Relaxed structures: Ba2ScNbO6

In Ba2ScNbO6, every Ba atom was replaced by Ca or Sr. Each began in the structure of Ba2ScNbO6, and the atoms and the lattice relaxed within its symmetry.

Ba2ScNbO6 (Fm-3m), relaxed in N12 (VASP):
{"group": "Fm-3m", "cell": {"a": 8.168}, "sites": [["Ba", "8c", 0.25, 0.25, 0.25], ["Nb", "4b", 0, 0, 0.5], ["O", "24e", 0, 0, 0.2571], ["Sc", "4a", 0, 0, 0]]}

Ca2ScNbO6 (Fm-3m), unstable to distortion according to a learned potential, relaxed in N12 (VASP):
{"group": "Fm-3m", "cell": {"a": 7.945}, "sites": [["Ca", "8c", 0.25, 0.25, 0.25], ["Nb", "4b", 0, 0, 0.5], ["O", "24e", 0, 0, 0.255], ["Sc", "4a", 0, 0, 0]]}

Sr2ScNbO6 (Fm-3m), unstable to distortion according to a learned potential, relaxed in N12 (VASP):
{"group": "Fm-3m", "cell": {"a": 8.033}, "sites": [["Nb", "4b", 0, 0, 0.5], ["O", "24e", 0, 0, 0.2558], ["Sc", "4a", 0, 0, 0], ["Sr", "8c", 0.25, 0.25, 0.25]]}

Sr2ScNbO6 (Fm-3m), held on the lattice of Ba2ScNbO6, relaxed in HSE06 (our DFT code):
{"group": "Fm-3m", "cell": {"a": 8.213}, "sites": [["Nb", "4b", 0, 0, 0.5], ["O", "24e", 0, 0, 0.2574], ["Sc", "4a", 0, 0, 0], ["Sr", "8c", 0.25, 0.25, 0.25]]}

Sr2ScNbO6 (Fm-3m), held on the lattice of Ba2ScNbO6, relaxed in PBEsol (our DFT code):
{"group": "Fm-3m", "cell": {"a": 8.187}, "sites": [["Nb", "4b", 0, 0, 0.5], ["O", "24e", 0, 0, 0.2563], ["Sc", "4a", 0, 0, 0], ["Sr", "8c", 0.25, 0.25, 0.25]]}

Sr2ScNbO6 (Fm-3m), held on the lattice of Ba2ScNbO6, relaxed in r2SCAN (our DFT code):
{"group": "Fm-3m", "cell": {"a": 8.238}, "sites": [["Nb", "4b", 0, 0, 0.5], ["O", "24e", 0, 0, 0.2569], ["Sc", "4a", 0, 0, 0], ["Sr", "8c", 0.25, 0.25, 0.25]]}

Sr2ScNbO6 (Fm-3m), held on the lattice of Ba2ScNbO6, relaxed in N12 (VASP):
{"group": "Fm-3m", "cell": {"a": 8.168}, "sites": [["Nb", "4b", 0, 0, 0.5], ["O", "24e", 0, 0, 0.2568], ["Sc", "4a", 0, 0, 0], ["Sr", "8c", 0.25, 0.25, 0.25]]}
